Relaxed structures: LaFeO3

In LaFeO3, a fraction x of the La atoms was replaced by Bi. Every composition used one cell of 10 atoms with 2 of these sites, and the atoms and the lattice relaxed.

LaFeO3 (R-3c), spin-polarized, relaxed in MS-PBEl (VASP):
{"group": "R-3c", "cell": {"a": 5.618, "c": 13.451}, "sites": [["Fe", "6b", 0, 0, 0], ["La", "6a", 0, 0, 0.25], ["O", "18e", 0, 0.4264, 0.25]]}

LaBiFe2O6 (R32), spin-polarized, unstable to distortion according to a learned potential, relaxed in r2SCAN (VASP):
{"group": "R32", "cell": {"a": 5.603, "c": 13.37}, "sites": [["Bi", "3a", 0, 0, 0], ["Fe", "6c", 0, 0, 0.2493], ["La", "3b", 0, 0, 0.5], ["O", "9d", 0, 0.4155, 0], ["O", "9e", 0, 0.5754, 0.5]]}

LaBiFe2O6 (R32), spin-polarized, unstable to distortion according to a learned potential, relaxed in MS-PBEl (VASP):
{"group": "R32", "cell": {"a": 5.633, "c": 13.453}, "sites": [["Bi", "3a", 0, 0, 0], ["Fe", "6c", 0, 0, 0.2492], ["La", "3b", 0, 0, 0.5], ["O", "9d", 0, 0.4144, 0], ["O", "9e", 0, 0.5787, 0.5]]}

BiFeO3 (R-3c), spin-polarized, unstable to distortion according to a learned potential, relaxed in MS-PBEl (VASP):
{"group": "R-3c", "cell": {"a": 5.64, "c": 13.347}, "sites": [["Bi", "6a", 0, 0, 0.25], ["Fe", "6b", 0, 0, 0], ["O", "18e", 0, 0.4117, 0.25]]}
